Relaxed structures: CoAl

In CoAl, every Co atom was replaced by Ni, Ru or Pt. Each began in the structure of CoAl, and the atoms and the lattice relaxed within its symmetry.

PtAl (P-6m2), relaxed in PBEsol (VASP):
{"group": "P-6m2", "cell": {"a": 2.94, "c": 3.951}, "sites": [["Al", "1a", 0, 0, 0], ["Pt", "1d", "1/3", "2/3", 0.5]]}

RuAl (P-6m2), held on the lattice of CoAl, relaxed in PBEsol (VASP):
{"group": "P-6m2", "cell": {"a": 2.704, "c": 3.755}, "sites": [["Al", "1a", 0, 0, 0], ["Ru", "1d", "1/3", "2/3", 0.5]]}
